Relaxed structures: CoAuSi4

One point defect at a time was put into strained CoAuSi4: Au vacancy; Si-on-Au antisite. The perfect cell has 24 atoms. Its lattice was held, and the atoms relaxed.

CoAuSi4 (C2/m), under -0.8% of biaxial strain in the (10-10) plane (on the ordered crystal's own axes), relaxed in PBE (VASP):
{"group": "C2/m", "cell": {"a": 6.826, "b": 3.88, "c": 7.282, "beta": 108.71}, "sites": [["Au", "2d", 0, 0.5, 0.5], ["Co", "2a", 0, 0, 0], ["Si", "4i", 0.111, 0, 0.3297], ["Si", "4i", 0.1323, 0.5, 0.8967]]}

A neutral Au vacancy in CoAuSi4 (C2/m), under -0.8% of biaxial strain in the (10-10) plane (on the ordered crystal's own axes), 24-atom cell, relaxed in PBE (VASP):
23
Lattice="-7.7593 0 0 3.8796 0.0298 6.8258 0 6.8772 -4.5202" pbc="T T T"
Co -3.883 6.876 -4.509
Si -3.883 6.242 -2.214
Si -0.003 6.361 -2.056
Si -5.942 4.745 -1.338
Si -1.824 4.745 -1.338
Si -0.003 1.87 -0.128
Si -3.883 2.293 -0.043
Au -5.984 3.456 0.798
Au -1.782 3.456 0.798
Si -5.849 0.666 1.115
Si -1.917 0.666 1.115
Si -1.986 6.055 1.149
Si 1.979 6.055 1.149
Si -0.003 4.65 2.171
Co -3.883 6.43 2.492
Si -2.07 2.508 3.221
Si 2.063 2.508 3.221
Co -1.968 0.219 3.461
Co 1.961 0.219 3.461
Si -3.883 4.224 3.582
Au -0.003 3.538 4.423
Si -0.003 0.877 4.644
Si -3.883 0.7 4.692

A neutral Si-on-Au antisite in CoAuSi4 (C2/m), under -0.8% of biaxial strain in the (10-10) plane (on the ordered crystal's own axes), 24-atom cell, relaxed in PBE (VASP):
{"group": "C2/m", "cell": {"a": 13.652, "b": 7.759, "c": 8.23, "beta": 123.07}, "sites": [["Au", "2d", 0, 0.5, 0.5], ["Au", "4f", 0.25, 0.25, 0.5], ["Co", "2a", 0, 0, 0], ["Co", "2b", 0, 0.5, 0], ["Co", "4e", 0.25, 0.25, 0], ["Si", "2c", 0, 0, 0.5], ["Si", "4i", 0.1042, 0, 0.3301], ["Si", "4i", 0.109, 0.5, 0.3294], ["Si", "4i", 0.1325, 0.5, 0.8957], ["Si", "4i", 0.1332, 0, 0.9003], ["Si", "8j", 0.1187, 0.249, 0.1048], ["Si", "8j", 0.1378, 0.2424, 0.6696]]}
